Relaxed structures: La2O3

In La2O3, every O atom was replaced by S or Se. Each began in the structure of La2O3, and the atoms and the lattice relaxed within its symmetry.

La2O3 (P-3m1), relaxed in OFR2 (VASP):
{"group": "P-3m1", "cell": {"a": 3.905, "c": 6.053}, "sites": [["La", "2d", "1/3", "2/3", 0.2454], ["O", "1a", 0, 0, 0], ["O", "2d", "1/3", "2/3", 0.6463]]}

La2S3 (P-3m1), relaxed in r2SCAN (our DFT code):
{"group": "P-3m1", "cell": {"a": 4.652, "c": 7.183}, "sites": [["La", "2d", "1/3", "2/3", 0.2404], ["S", "1a", 0, 0, 0], ["S", "2d", "1/3", "2/3", 0.6473]]}

La2S3 (P-3m1), relaxed in r2SCAN+D3(BJ) (our DFT code):
{"group": "P-3m1", "cell": {"a": 4.64, "c": 7.09}, "sites": [["La", "2d", "1/3", "2/3", 0.239], ["S", "1a", 0, 0, 0], ["S", "2d", "1/3", "2/3", 0.6485]]}

La2S3 (P-3m1), relaxed in OFR2 (VASP):
{"group": "P-3m1", "cell": {"a": 4.613, "c": 7.011}, "sites": [["La", "2d", "1/3", "2/3", 0.2381], ["S", "1a", 0, 0, 0], ["S", "2d", "1/3", "2/3", 0.6489]]}

La2Se3 (P-3m1), relaxed in r2SCAN (our DFT code):
{"group": "P-3m1", "cell": {"a": 4.835, "c": 7.517}, "sites": [["La", "2d", "1/3", "2/3", 0.2384], ["Se", "1a", 0, 0, 0], ["Se", "2d", "1/3", "2/3", 0.6464]]}

La2Se3 (P-3m1), relaxed in r2SCAN+D3(BJ) (our DFT code):
{"group": "P-3m1", "cell": {"a": 4.823, "c": 7.409}, "sites": [["La", "2d", "1/3", "2/3", 0.2369], ["Se", "1a", 0, 0, 0], ["Se", "2d", "1/3", "2/3", 0.6477]]}

La2Se3 (P-3m1), relaxed in OFR2 (VASP):
{"group": "P-3m1", "cell": {"a": 4.796, "c": 7.3}, "sites": [["La", "2d", "1/3", "2/3", 0.2356], ["Se", "1a", 0, 0, 0], ["Se", "2d", "1/3", "2/3", 0.6486]]}
